Relaxed structures: ReSTe

In ReSTe, one Re atom in 8 was replaced by Ce or Lu. All runs used one cell of 24 atoms, in which the atoms and the lattice relaxed.

ReSTe (I-4m2), relaxed in r2SCAN+D3(BJ):
{"group": "I-4m2", "cell": {"a": 7.119, "c": 10.064}, "sites": [["Re", "8i", 0, 0.195, 0.9024], ["S", "8i", 0, 0.2589, 0.1294], ["Te", "8i", 0, 0.2542, 0.6271]]}

Ce substituting for Re in ReSTe (I-4m2), 1 in 8, relaxed in r2SCAN:
24
Lattice="5.2105 -5.2105 0.3648 5.0079 5.0079 0 0.3667 -0.3667 10.6063" pbc="T T T"
Re 1.023 -1.023 1.152
Re 4.247 -4.247 1.408
Te 3.817 -1.404 1.55
Te 6.412 1.191 1.55
S 6.539 -3.949 1.797
S 8.957 -1.531 1.797
S 6.326 -1.318 3.64
Te 1.333 -1.333 4.012
Te 3.866 -3.866 4.137
S 3.743 1.265 4.154
Re 4.087 -1.053 4.304
Re 6.061 0.921 4.304
Ce 6.589 -1.581 6.21
Re 4.227 0.781 6.415
S 3.991 -1.572 6.606
S 6.58 1.017 6.606
Te 1.549 0.703 6.997
Te 4.305 3.459 6.997
Te 4.198 0.81 9.279
S 1.769 -1.769 9.507
Te 6.932 -1.924 9.64
S 4.346 -4.346 9.736
Re 1.409 0.526 9.746
Re 4.482 3.599 9.746

Ce substituting for Re in ReSTe (I-4m2), 1 in 8, relaxed in PBEsol:
24
Lattice="5.1214 -5.1214 0.3598 4.9518 4.9518 0 0.3591 -0.3591 10.4997" pbc="T T T"
Re 1.005 -1.005 1.149
Re 4.161 -4.161 1.401
Te 3.767 -1.357 1.535
Te 6.308 1.185 1.535
S 6.446 -3.847 1.796
S 8.799 -1.495 1.796
S 6.237 -1.286 3.54
Te 1.293 -1.293 3.979
Te 3.81 -3.81 4.106
S 3.67 1.282 4.128
Re 4.025 -1.032 4.264
Re 5.984 0.926 4.264
Ce 6.515 -1.563 6.106
Re 4.182 0.77 6.371
S 3.932 -1.573 6.551
S 6.525 1.02 6.551
Te 1.521 0.682 6.927
Te 4.269 3.431 6.927
Te 4.152 0.8 9.195
S 1.755 -1.755 9.404
Te 6.805 -1.853 9.509
S 4.243 -4.243 9.623
Re 1.39 0.536 9.648
Re 4.416 3.562 9.648

Ce substituting for Re in ReSTe (I-4m2), 1 in 8, relaxed in r2SCAN+D3(BJ):
24
Lattice="5.1563 -5.1563 0.3509 4.9806 4.9806 0 0.3517 -0.3517 10.5231" pbc="T T T"
Re 1.01 -1.01 1.144
Re 4.193 -4.193 1.39
Te 3.785 -1.371 1.528
Te 6.351 1.196 1.528
S 6.483 -3.887 1.781
S 8.868 -1.502 1.781
S 6.273 -1.293 3.573
Te 1.31 -1.31 3.986
Te 3.835 -3.835 4.113
S 3.699 1.282 4.114
Re 4.047 -1.035 4.272
Re 6.016 0.933 4.272
Ce 6.551 -1.57 6.132
Re 4.192 0.789 6.37
S 3.962 -1.564 6.573
S 6.545 1.018 6.573
Te 1.524 0.699 6.932
Te 4.282 3.457 6.932
Te 4.162 0.819 9.217
S 1.748 -1.748 9.421
Te 6.842 -1.861 9.536
S 4.269 -4.269 9.636
Re 1.384 0.545 9.665
Re 4.435 3.597 9.665
